Crystal record: TaPd8 (I4/mmm)

The starting structure is a calculated one from the Open Quantum Materials Database.

Method
r2SCAN: meta-GGA DFT (our DFT code), gave the structure
HSE06: hybrid DFT (our DFT code), at the r2SCAN geometry
PBEsol: plane-wave DFT (our DFT code), relaxed for itself
PET-MAD-S 1.6: machine-learned potential, relaxed for itself

Computing times, on virtual CPUs of a shared AMD EPYC server
Method | k-points | One run
r2SCAN (our DFT code) | 9×9×9 | 76 s on 1 CPU
r2SCAN (VASP) | 9×9×9 | not given
PBEsol (our DFT code) | 9×9×9 | 48 s on 1 CPU
v2-sregTM (VASP) | 9×9×9 | not given
r2SCAN+SOC (our DFT code) | 9×9×9 | 2 min on 4 CPUs
HSE06 (our DFT code) | 9×9×9 | 56 s on 16 CPUs
PET-MAD-S 1.6 | n/a | under 1 s on 1 CPU
PBEsol+DMFT (w2dynamics) | 10×10×10 | not given
One run is the wall time to compute the 9-atom cell from scratch, at fixed geometry with those k-points, plus any analysis of its bands, orbitals and charges, which differs between methods. DMFT's k-points and times are for primitive cells, which can have fewer atoms, and one run covers its bands and all the iterations of its loop.

HSE06 tends to make a metal's bands too wide and its moments too large, so a GGA is often nearer to measurement. The density of states is a broadened average over interpolated bands, and can be 20% or more from the value at the Fermi level itself.

Properties
Property | r2SCAN | HSE06 | PBEsol | PET-MAD-S 1.6
Formation energy (eV/atom) | −0.335 | n/a | −0.338 | −0.344
Volume per atom (Å³) | 15.03 | n/a | 14.71 | 15.13
Bulk modulus (GPa) | n/a | n/a | 216 | 168
Density of states at E_F (states/eV per atom) | 0.70 | 0.40 | 0.79 | n/a
Shear modulus (GPa) | n/a | n/a | 76 | 61
Debye temperature from elasticity (K) | n/a | n/a | 331 | 298
Highest phonon at Γ (cm⁻¹) | n/a | n/a | 219 | 203

It has no band gap in r2SCAN, and the states at the Fermi level are mainly Pd d. It has none in HSE06 either. The force field EAM disagrees on the shear modulus, giving 33 GPa. Dynamical mean-field theory (PBEsol+DMFT in w2dynamics; U = 5.1 eV and J = 0.7 eV on Pd d) describes the paramagnet at 600 K. Such results depend on U and J. The paramagnet is a Fermi liquid. It has a mass enhancement of 1.1 and no large unscreened d moment.

Stability
At 0 K, PBEsol finds no imaginary vibration at the zone centre.

Structure
The crystal is tetragonal (I4/mmm). Its primitive cell in POSCAR format:
TaPd8
1.0
-4.1447 4.1447 1.9686
4.1447 -4.1447 1.9686
4.1447 4.1447 -1.9686
Pd Ta
8 1
Direct
0.3366 0.3366 0.6732
0.6634 0.6634 0.3268
0.3366 0.6634 0
0.6634 0.3366 0
0 0.329 0.329
0 0.671 0.671
0.329 0 0.329
0.671 0 0.671
0 0 0